CaFe2HfO6 (R32)

This crystal was modelled from SrFe2HfO6 (R32; itself made from LaAlO3 by substitution) by replacing Sr by Ca.

Method
VASP relaxed the cell in PBEsol, with PBE PAW potentials (O, Ca_sv, Fe, Hf_pv), a 520 eV cutoff, Gaussian smearing of 0.1 eV. A copy was also relaxed with the machine-learned potential MACE-MPA-0.

Computing times, on virtual CPUs of a shared server
Method | k-points | One run
PBEsol (VASP) | 8×8×8 | 2.1 min on 6 CPUs
MACE-MPA-0 | n/a | under 1 s on 1 CPU
One run is the wall time to compute the 10-atom cell from scratch, at fixed geometry with those k-points, plus any analysis of its bands, orbitals and charges, which differs between methods.

A machine-learned potential finds that this structure, once disturbed, distorts and gains at least 111 meV per atom. The density of states is a broadened average over interpolated bands, and can be 20% or more from the value at the Fermi level itself. PBEsol often misses the gap of magnetic compounds like this one. Bulk CaFe2HfO6 was computed with parallel spins. At its relaxed geometry under PBEsol, one antiparallel start ends about 185 meV per magnetic atom higher, and no other order was tried.

Structure
{"space_group": "R32 (No. 155, hexagonal axes)", "abc_angstrom": [5.327, 5.327, 12.412], "angles": [90, 90, 120], "sites": [["O", "9d", 0, 0.4228, 0], ["O", "9e", 0, 0.622, 0.5], ["Fe", "6c", 0, 0, 0.2521], ["Ca", "3a", 0, 0, 0], ["Hf", "3b", 0, 0, 0.5]]}

Properties
Method | Formation energy (eV/atom) | Spin moment per atom (μB) | Volume per atom (Å³) | Density of states at E_F (states/eV per atom)
PBEsol | −2.231 | 0.57 | 10.17 | 0.49
MACE-MPA-0 | n/a | n/a | 11.37 | n/a

It has no band gap in PBEsol, and the states at the Fermi level are mainly Fe d.

Stability
At 0 K, MACE-MPA-0 finds it unstable, with imaginary vibration at the zone centre (down to 206i cm⁻¹).